Relaxed structures: Ag3SiTe4

Films of Ag3SiTe4 with (100) faces were cut to different thicknesses. Each has the bulk's composition, and bare surfaces. Indices refer to the conventional cell of the ordered crystal (I-42m). The in-plane lattice was held at the bulk's, and all atoms relaxed.

Ag3SiTe4 (I-42m), relaxed in r2SCAN+D3(BJ)-ATM:
{"group": "I-42m", "cell": {"a": 6.22, "c": 12.435}, "sites": [["Ag", "2a", 0, 0, 0], ["Ag", "4d", 0, 0.5, 0.25], ["Si", "2b", 0, 0, 0.5], ["Te", "8i", 0.2335, 0.2335, 0.3812]]}

The (100) surface of Ag3SiTe4 (I-42m), 6.2 Å film, relaxed in r2SCAN:
16
Lattice="12.4845 0 0 0 6.2558 0 0 0 18.9905" pbc="T T F"
Te 1.046 1.449 6.314
Te 11.439 4.807 6.314
Si 0 3.128 7.854
Ag 2.374 0.124 8.197
Ag 10.111 6.131 8.197
Ag 6.242 3.128 9.068
Te 4.644 1.043 9.424
Te 7.84 5.213 9.424
Te 10.886 2.085 9.567
Te 1.598 4.171 9.567
Ag 0 0 9.922
Ag 8.616 3.003 10.793
Ag 3.868 3.252 10.793
Si 6.242 0 11.136
Te 7.288 1.679 12.676
Te 5.196 4.576 12.676

The (100) surface of Ag3SiTe4 (I-42m), 6.2 Å film, relaxed in PBEsol:
16
Lattice="12.3991 0 0 0 6.1632 0 0 0 18.9905" pbc="T T F"
Te 1.002 1.369 6.485
Te 11.397 4.794 6.485
Si 0 3.082 8.017
Ag 2.271 0.091 8.414
Ag 10.128 6.072 8.414
Ag 6.2 3.082 8.844
Te 4.656 1 9.185
Te 7.743 5.163 9.185
Te 10.856 2.081 9.805
Te 1.543 4.082 9.805
Ag 0 0 10.146
Ag 8.471 2.991 10.577
Ag 3.929 3.173 10.577
Si 6.2 0 10.974
Te 7.202 1.712 12.505
Te 5.197 4.451 12.505

The (100) surface of Ag3SiTe4 (I-42m), 9.2 Å film, relaxed in r2SCAN:
24
Lattice="12.4845 0 0 0 6.2558 0 0 0 22.0682" pbc="T T F"
Te 0.888 1.169 6.665
Te 11.597 5.087 6.665
Si 0 3.128 8.124
Te 4.694 1.051 9.304
Te 7.791 5.205 9.304
Ag 1.876 1.302 9.366
Te 10.754 1.749 9.406
Te 1.731 4.507 9.406
Ag 10.609 4.954 9.366
Ag 6.242 3.128 9.526
Ag 0 0 11.034
Si 6.242 0 11.034
Ag 3.64 3.128 11.034
Ag 8.845 3.128 11.034
Ag 6.242 3.128 12.542
Ag 10.609 1.302 12.702
Te 1.731 1.749 12.662
Te 10.754 4.507 12.662
Ag 1.876 4.954 12.702
Te 7.791 1.051 12.764
Te 4.694 5.205 12.764
Si 0 3.128 13.944
Te 11.597 1.169 15.403
Te 0.888 5.087 15.403

The (100) surface of Ag3SiTe4 (I-42m), 9.2 Å film, relaxed in PBEsol:
24
Lattice="12.3991 0 0 0 6.1632 0 0 0 22.0682" pbc="T T F"
Te 0.895 1.126 6.795
Te 11.504 5.037 6.795
Si 0 3.082 8.265
Te 4.643 1.028 9.284
Te 7.756 5.136 9.284
Ag 1.858 1.398 9.459
Te 10.64 1.65 9.471
Te 1.759 4.513 9.471
Ag 10.541 4.765 9.459
Ag 6.2 3.082 9.597
Ag 0 0 11.034
Si 6.2 0 11.034
Ag 3.652 3.082 11.034
Ag 8.748 3.082 11.034
Ag 6.2 3.082 12.471
Ag 10.541 1.398 12.609
Te 1.759 1.65 12.597
Te 10.64 4.513 12.597
Ag 1.858 4.765 12.609
Te 7.756 1.028 12.784
Te 4.643 5.136 12.784
Si 0 3.082 13.804
Te 11.504 1.126 15.273
Te 0.895 5.037 15.273

The (100) surface of Ag3SiTe4 (I-42m), 12.3 Å film, relaxed in r2SCAN:
32
Lattice="12.4845 0 0 0 6.2558 0 0 0 25.146" pbc="T T F"
Te 0.899 1.105 6.525
Te 11.586 5.151 6.525
Si 0 3.128 8.026
Ag 2.028 0.923 9.139
Ag 10.456 5.333 9.139
Te 4.802 1.095 9.228
Te 7.683 5.161 9.228
Te 10.746 1.896 9.324
Te 1.739 4.36 9.324
Ag 6.242 3.128 10.417
Ag 0 0 10.898
Ag 3.419 2.841 10.931
Ag 9.065 3.415 10.931
Si 6.242 0 11.008
Te 7.726 1.491 12.486
Te 4.758 4.765 12.486
Te 1.484 1.637 12.66
Te 11.001 4.619 12.66
Si 0 3.128 14.138
Ag 9.662 0.287 14.215
Ag 6.242 3.128 14.248
Ag 2.823 5.969 14.215
Ag 0 0 14.729
Te 4.503 1.232 15.822
Te 7.981 5.024 15.822
Te 11.044 2.033 15.918
Te 1.441 4.223 15.918
Ag 8.27 2.205 16.007
Ag 4.214 4.051 16.007
Si 6.242 0 17.12
Te 7.141 2.023 18.621
Te 5.344 4.233 18.621

The (100) surface of Ag3SiTe4 (I-42m), 12.3 Å film, relaxed in PBEsol:
32
Lattice="12.3991 0 0 0 6.1632 0 0 0 25.146" pbc="T T F"
Te 0.899 1.091 6.614
Te 11.5 5.072 6.614
Si 0 3.082 8.132
Ag 1.978 1.092 9.194
Ag 10.421 5.071 9.194
Te 4.76 1.079 9.317
Te 10.642 1.765 9.35
Te 1.757 4.399 9.35
Te 7.639 5.084 9.317
Ag 6.2 3.082 10.569
Ag 0 0 10.864
Ag 3.404 2.898 10.929
Ag 8.995 3.265 10.929
Si 6.2 0 11.111
Te 7.699 1.484 12.586
Te 1.499 1.598 12.56
Te 10.9 4.565 12.56
Te 4.7 4.68 12.586
Si 0 3.082 14.035
Ag 9.604 0.183 14.217
Ag 2.795 5.98 14.217
Ag 6.2 3.082 14.282
Ag 0 0 14.577
Te 4.443 1.317 15.796
Te 10.96 2.002 15.829
Te 1.439 4.161 15.829
Te 7.956 4.846 15.796
Ag 8.177 1.989 15.952
Ag 4.222 4.174 15.952
Si 6.2 0 17.014
Te 7.099 1.991 18.532
Te 5.3 4.173 18.532

The (100) surface of Ag3SiTe4 (I-42m), 15.4 Å film, relaxed in r2SCAN:
40
Lattice="12.4845 0 0 0 6.2558 0 0 0 28.2237" pbc="T T F"
Te 0.851 1.193 6.15
Te 11.634 5.063 6.15
Si 0 3.128 7.802
Ag 2.502 0.217 8.014
Ag 9.983 6.039 8.014
Ag 6.242 3.128 8.885
Te 10.894 1.935 9.321
Te 1.591 4.32 9.321
Te 4.624 1.181 9.403
Te 7.861 5.075 9.403
Ag 0 0 10.805
Si 6.242 0 10.981
Ag 3.312 2.954 11.066
Ag 9.173 3.302 11.066
Te 7.694 1.462 12.43
Te 4.791 4.794 12.43
Te 1.45 1.643 12.639
Te 11.034 4.613 12.639
Ag 3.106 0 14.112
Ag 9.379 0 14.112
Si 0 3.128 14.112
Ag 6.242 3.128 14.112
Te 11.034 1.643 15.585
Te 1.45 4.613 15.585
Te 4.791 1.462 15.794
Te 7.694 4.794 15.794
Si 6.242 0 17.242
Ag 9.173 2.954 17.158
Ag 3.312 3.302 17.158
Ag 0 0 17.418
Te 7.861 1.181 18.82
Te 4.624 5.075 18.82
Te 1.591 1.935 18.903
Te 10.894 4.32 18.903
Ag 6.242 3.128 19.339
Ag 9.983 0.217 20.209
Ag 2.502 6.039 20.209
Si 0 3.128 20.421
Te 11.634 1.193 22.074
Te 0.851 5.063 22.074

The (100) surface of Ag3SiTe4 (I-42m), 15.4 Å film, relaxed in PBEsol:
40
Lattice="12.3991 0 0 0 6.1632 0 0 0 28.2237" pbc="T T F"
Te 0.859 1.2 6.265
Te 11.54 4.963 6.265
Si 0 3.082 7.901
Ag 2.461 0.23 8.114
Ag 9.938 5.933 8.114
Ag 6.2 3.082 9.008
Te 4.584 1.148 9.455
Te 10.848 1.856 9.464
Te 1.551 4.307 9.464
Te 7.815 5.015 9.455
Ag 0 0 10.896
Si 6.2 0 11.057
Ag 3.285 2.913 11.055
Ag 9.114 3.25 11.055
Te 7.671 1.477 12.481
Te 4.728 4.686 12.481
Te 1.472 1.603 12.643
Te 10.928 4.56 12.643
Ag 3.1 0 14.112
Ag 9.299 0 14.112
Si 0 3.082 14.112
Ag 6.2 3.082 14.112
Te 10.928 1.603 15.581
Te 1.472 4.56 15.581
Te 4.728 1.477 15.742
Te 7.671 4.686 15.742
Si 6.2 0 17.167
Ag 9.114 2.913 17.169
Ag 3.285 3.25 17.169
Ag 0 0 17.328
Te 7.815 1.148 18.769
Te 1.551 1.856 18.76
Te 10.848 4.307 18.76
Te 4.584 5.015 18.769
Ag 6.2 3.082 19.215
Ag 9.938 0.23 20.11
Ag 2.461 5.933 20.11
Si 0 3.082 20.323
Te 11.54 1.2 21.959
Te 0.859 4.963 21.959

The (100) surface of Ag3SiTe4 (I-42m), 15.4 Å film, relaxed in r2SCAN+D3(BJ)-ATM:
40
Lattice="12.4349 0 0 0 6.2198 0 0 0 28.2237" pbc="T T F"
Te 0.85 1.186 6.179
Te 11.585 5.033 6.179
Si 0 3.11 7.839
Ag 2.483 0.216 8.05
Ag 9.952 6.004 8.05
Ag 6.217 3.11 8.899
Te 4.604 1.168 9.421
Te 10.843 1.93 9.358
Te 1.591 4.289 9.358
Te 7.831 5.052 9.421
Ag 0 0 10.801
Si 6.217 0 11.002
Ag 3.309 2.924 11.095
Ag 9.126 3.296 11.095
Te 7.668 1.453 12.446
Te 4.767 4.766 12.446
Te 1.438 1.625 12.64
Te 10.997 4.594 12.64
Ag 3.088 0 14.112
Ag 9.347 0 14.112
Si 0 3.11 14.112
Ag 6.217 3.11 14.112
Te 10.997 1.625 15.584
Te 1.438 4.594 15.584
Te 4.767 1.453 15.777
Te 7.668 4.766 15.777
Ag 9.126 2.924 17.129
Ag 3.309 3.296 17.129
Si 6.217 0 17.222
Ag 0 0 17.423
Te 7.831 1.168 18.802
Te 4.604 5.052 18.802
Te 1.591 1.93 18.865
Te 10.843 4.289 18.865
Ag 6.217 3.11 19.325
Ag 9.952 0.216 20.174
Ag 2.483 6.004 20.174
Si 0 3.11 20.384
Te 11.585 1.186 22.045
Te 0.85 5.033 22.045
